Tetragonal BaEuZr2O6 from first principles

The starting structure is Materials Project mp-1520734.

Method
VASP relaxed the atoms and the lattice in PBE+U, with PBE PAW potentials (O, Zr_sv, Ba_sv_GW, Eu), a 520 eV cutoff, Gaussian smearing of 0.05 eV, U = 6 eV on Eu f and 6×6×3 k-points along the computed cell's own vectors. The spins are collinear and spin–orbit coupling is left out, so no moment has an orbital part. An atom's moment is the part within a sphere round it, so the atoms' moments needn't add up to the cell's. In a test, a search of spin orders like the one below ended with antiparallel spins for three in four known antiferromagnets, and with parallel ones for seven in eight ferromagnets.

Computing times, on virtual CPUs of a shared Intel Xeon server
Method | k-points | Work | Runs | Total CPU time
PBE+U (VASP) | 6×6×3 | 1 cell of 10 atoms, relaxed | 6 | 2.3 h
A total includes any relaxation, mostly from another method's geometry, and further runs for band edges, spin states, other properties or references, whose cells and meshes can differ.

A machine-learned potential finds that the relaxed structure, once disturbed, distorts and gains about 21 meV per atom or more. The PBE+U formation energy is against the pure elements, each relaxed by the same method. It includes the fitted corrections of Wang et al. (2021) that the Materials Project uses: −0.687 eV for each O. In a test on known compounds, such values lay typically 0.05 eV per atom from measured enthalpies, and over 0.18 in one case of ten. It doesn't show whether the crystal is stable against other compounds.

Structure
The crystal is tetragonal (P4/mmm). Its 10-atom cell in extended XYZ format, in Å:
10
Lattice="4.2008 0 0 0 4.2008 0 0 0 8.4002" pbc="T T T"
O 0 2.1 6.348
O 0 2.1 2.052
O 2.1 0 6.348
O 2.1 0 2.052
O 0 0 0
O 0 0 4.2
Zr 0 0 6.326
Zr 0 0 2.074
Ba 2.1 2.1 4.2
Eu 2.1 2.1 0

Spin moments in μB, in the same order of atoms:
PBE+U: −0.01 −0.01 −0.01 −0.01 −0.01 0.00 0.00 0.00 0.00 6.74

Results
Net spin moment of the 10-atom cell: PBE+U gives 7.00 μB
Formation energy: PBE+U gives −3.693 eV/atom
Volume: PBE+U gives 14.82 Å³ per atom

In PBE+U the state given has parallel spins, and a gap at the computed k-points. Its spins started with sizes of 7 μB on Eu. The crystal was first relaxed from a start with parallel spins, and two other patterns of signs were then tried at that geometry. The first state is the one given. The nearest other had antiparallel spins that cancel, and lay within 1 meV per atom of Eu of it, above or below. So small a difference leaves the true order open. The relaxation kept the symmetry of the atoms and their starting spins. Any distortions of under 0.02 Å were then averaged out.